Relaxed structures: Ca4PtAg

Biaxial strain was applied to Ca4PtAg in the (001) plane. Positive strain is tensile. Indices refer to the conventional cell of the ordered crystal (C2/c). The atoms and the rest of the lattice relaxed, so that the only stress is the imposed one.

Ca4PtAg (C2/c), relaxed in PBEsol (GPAW):
{"group": "C2/c", "cell": {"a": 9.301, "b": 13.509, "c": 6.566, "beta": 122.84}, "sites": [["Ag", "4e", 0, 0.3635, 0.25], ["Ca", "8f", 0.1189, 0.1733, 0.5897], ["Ca", "8f", 0.2061, 0.4386, 0.7779], ["Pt", "4e", 0, 0.0018, 0.75]]}

Ca4PtAg (C2/c), +0.8% biaxial strain in the (001) plane, relaxed in r2SCAN (VASP):
{"group": "C2/c", "cell": {"a": 9.503, "b": 13.769, "c": 6.708, "beta": 123.95}, "sites": [["Ag", "4e", 0, 0.3625, 0.25], ["Ca", "8f", 0.1194, 0.1724, 0.5916], ["Ca", "8f", 0.2073, 0.4396, 0.7742], ["Pt", "4e", 0, 0.0028, 0.75]]}

Ca4PtAg (C2/c), +0.8% biaxial strain in the (001) plane, relaxed in PBEsol (GPAW):
{"group": "C2/c", "cell": {"a": 9.374, "b": 13.619, "c": 6.565, "beta": 123.31}, "sites": [["Ag", "4e", 0, 0.3629, 0.25], ["Ca", "8f", 0.1197, 0.1728, 0.5908], ["Ca", "8f", 0.2063, 0.4391, 0.7761], ["Pt", "4e", 0, 0.002, 0.75]]}

Ca4PtAg (C2/c), +1.6% biaxial strain in the (001) plane, relaxed in r2SCAN (VASP):
{"group": "C2/c", "cell": {"a": 9.579, "b": 13.878, "c": 6.713, "beta": 124.45}, "sites": [["Ag", "4e", 0, 0.3618, 0.75], ["Ca", "8f", 0.1202, 0.1719, 0.0927], ["Ca", "8f", 0.2077, 0.4401, 0.2723], ["Pt", "4e", 0, 0.003, 0.25]]}

Ca4PtAg (C2/c), +1.6% biaxial strain in the (001) plane, relaxed in PBEsol (GPAW):
{"group": "C2/c", "cell": {"a": 9.449, "b": 13.727, "c": 6.575, "beta": 123.85}, "sites": [["Ag", "4e", 0, 0.3621, 0.75], ["Ca", "8f", 0.1204, 0.1723, 0.0918], ["Ca", "8f", 0.2066, 0.4397, 0.2741], ["Pt", "4e", 0, 0.0022, 0.25]]}

Ca4PtAg (C2/c), +2.4% biaxial strain in the (001) plane, relaxed in r2SCAN (VASP):
{"group": "C2/c", "cell": {"a": 9.654, "b": 13.987, "c": 6.719, "beta": 124.93}, "sites": [["Ag", "4e", 0, 0.3609, 0.75], ["Ca", "8f", 0.121, 0.1714, 0.0938], ["Ca", "8f", 0.2081, 0.4406, 0.2705], ["Pt", "4e", 0, 0.0032, 0.25]]}

Ca4PtAg (C2/c), +2.4% biaxial strain in the (001) plane, relaxed in PBEsol (GPAW):
{"group": "C2/c", "cell": {"a": 9.523, "b": 13.836, "c": 6.581, "beta": 124.33}, "sites": [["Ag", "4e", 0, 0.3613, 0.25], ["Ca", "8f", 0.1211, 0.1718, 0.5928], ["Ca", "8f", 0.207, 0.4403, 0.7723], ["Pt", "4e", 0, 0.0024, 0.75]]}

Ca4PtAg (C2/c), +2.4% biaxial strain in the (001) plane, other dimensions held, relaxed in r2SCAN (VASP):
{"group": "C2/c", "cell": {"a": 9.653, "b": 13.987, "c": 6.75, "beta": 124.06}, "sites": [["Ag", "4e", 0, 0.3622, 0.25], ["Ca", "8f", 0.1193, 0.171, 0.5903], ["Ca", "8f", 0.2093, 0.4407, 0.7729], ["Pt", "4e", 0, 0.0035, 0.75]]}

Ca4PtAg (C2/c), +2.4% biaxial strain in the (001) plane, other dimensions held, relaxed in PBEsol (GPAW):
{"group": "C2/c", "cell": {"a": 9.523, "b": 13.836, "c": 6.609, "beta": 123.43}, "sites": [["Ag", "4e", 0, 0.3625, 0.25], ["Ca", "8f", 0.1195, 0.1714, 0.5893], ["Ca", "8f", 0.2082, 0.4402, 0.7747], ["Pt", "4e", 0, 0.0027, 0.75]]}
